Relaxed structures: SrCa2YPt

One point defect at a time was put into SrCa2YPt: Sr vacancy; Y vacancy. The perfect cell has 30 atoms. Its lattice was held, and the atoms relaxed.

SrCa2YPt (P4/mmm), relaxed in PBEsol:
{"group": "P4/mmm", "cell": {"a": 5.675, "c": 5.425}, "sites": [["Ca", "2e", 0, 0.5, 0.5], ["Pt", "1d", 0.5, 0.5, 0.5], ["Sr", "1a", 0, 0, 0], ["Y", "1c", 0.5, 0.5, 0]]}

SrCa2YPt (P4/mmm), relaxed in r2SCAN+D3(BJ):
{"group": "P4/mmm", "cell": {"a": 5.72, "c": 5.448}, "sites": [["Ca", "2e", 0, 0.5, 0.5], ["Pt", "1d", 0.5, 0.5, 0.5], ["Sr", "1a", 0, 0, 0], ["Y", "1c", 0.5, 0.5, 0]]}

A neutral Sr vacancy in SrCa2YPt (P4/mmm), 30-atom cell, relaxed in r2SCAN:
{"group": "C2/m", "cell": {"a": 15.888, "b": 11.52, "c": 12.365, "beta": 105.76}, "sites": [["Ca", "4f", 0.25, 0.25, 0.5], ["Ca", "4i", 0.0862, 0, 0.3176], ["Ca", "4i", 0.0862, 0.5, 0.334], ["Ca", "4i", 0.2433, 0, 0.0009], ["Ca", "8j", 0.0792, 0.2412, 0.8409], ["Pt", "4e", 0.25, 0.25, 0], ["Pt", "8j", 0.0838, 0.2496, 0.3321], ["Sr", "2b", 0, 0.5, 0], ["Sr", "4i", 0.1583, 0.5, 0.6671], ["Sr", "4i", 0.1596, 0, 0.6528], ["Y", "4h", 0, 0.2478, 0.5], ["Y", "8j", 0.1755, 0.2602, 0.1742]]}

A neutral Sr vacancy in SrCa2YPt (P4/mmm), 30-atom cell, relaxed in PBEsol:
{"group": "C2/m", "cell": {"a": 15.702, "b": 11.349, "c": 12.244, "beta": 106.1}, "sites": [["Ca", "4f", 0.25, 0.25, 0.5], ["Ca", "4i", 0.0877, 0.5, 0.3349], ["Ca", "4i", 0.0878, 0, 0.3165], ["Ca", "4i", 0.2425, 0, 0.0014], ["Ca", "8j", 0.0782, 0.2402, 0.8428], ["Pt", "4e", 0.25, 0.25, 0], ["Pt", "8j", 0.0838, 0.2497, 0.3321], ["Sr", "2b", 0, 0.5, 0], ["Sr", "4i", 0.157, 0.5, 0.6685], ["Sr", "4i", 0.1573, 0, 0.6525], ["Y", "4h", 0, 0.2485, 0.5], ["Y", "8j", 0.177, 0.2623, 0.1756]]}

A neutral Y vacancy in SrCa2YPt (P4/mmm), 30-atom cell, relaxed in r2SCAN:
{"group": "C2/m", "cell": {"a": 15.888, "b": 11.52, "c": 12.365, "beta": 105.76}, "sites": [["Ca", "4e", 0.25, 0.25, 0], ["Ca", "4i", 0.0689, 0, 0.8611], ["Ca", "4i", 0.0891, 0.5, 0.8194], ["Ca", "4i", 0.2394, 0.5, 0.5178], ["Ca", "8j", 0.1086, 0.2516, 0.3264], ["Pt", "4i", 0.0796, 0, 0.3406], ["Pt", "4i", 0.0846, 0.5, 0.331], ["Pt", "4i", 0.2478, 0, 0.0027], ["Sr", "4g", 0, 0.2744, 0], ["Sr", "8j", 0.123, 0.1957, 0.64], ["Y", "2d", 0, 0.5, 0.5], ["Y", "4i", 0.17, 0, 0.1749], ["Y", "4i", 0.1768, 0.5, 0.1711]]}

A neutral Y vacancy in SrCa2YPt (P4/mmm), 30-atom cell, relaxed in PBEsol:
{"group": "C2/m", "cell": {"a": 15.702, "b": 11.349, "c": 12.244, "beta": 106.1}, "sites": [["Ca", "4e", 0.25, 0.25, 0], ["Ca", "4i", 0.0688, 0, 0.8616], ["Ca", "4i", 0.0904, 0.5, 0.8172], ["Ca", "4i", 0.2391, 0.5, 0.5191], ["Ca", "8j", 0.1098, 0.2515, 0.3262], ["Pt", "4i", 0.0768, 0, 0.345], ["Pt", "4i", 0.0847, 0.5, 0.3307], ["Pt", "4i", 0.2472, 0, 0.004], ["Sr", "4g", 0, 0.2764, 0], ["Sr", "8j", 0.119, 0.1893, 0.6353], ["Y", "2d", 0, 0.5, 0.5], ["Y", "4i", 0.1672, 0, 0.1749], ["Y", "4i", 0.178, 0.5, 0.1713]]}

A neutral Y vacancy in SrCa2YPt (P4/mmm), 30-atom cell, relaxed in r2SCAN+D3(BJ):
{"group": "C2/m", "cell": {"a": 15.8, "b": 11.441, "c": 12.307, "beta": 105.91}, "sites": [["Ca", "4e", 0.25, 0.25, 0], ["Ca", "4i", 0.0685, 0, 0.8613], ["Ca", "4i", 0.0897, 0.5, 0.8188], ["Ca", "4i", 0.2394, 0.5, 0.5179], ["Ca", "8j", 0.1093, 0.2514, 0.3268], ["Pt", "4i", 0.078, 0, 0.3437], ["Pt", "4i", 0.0845, 0.5, 0.3307], ["Pt", "4i", 0.2473, 0, 0.0031], ["Sr", "4g", 0, 0.2749, 0], ["Sr", "8j", 0.1216, 0.1938, 0.6389], ["Y", "2d", 0, 0.5, 0.5], ["Y", "4i", 0.1695, 0, 0.1758], ["Y", "4i", 0.1771, 0.5, 0.171]]}
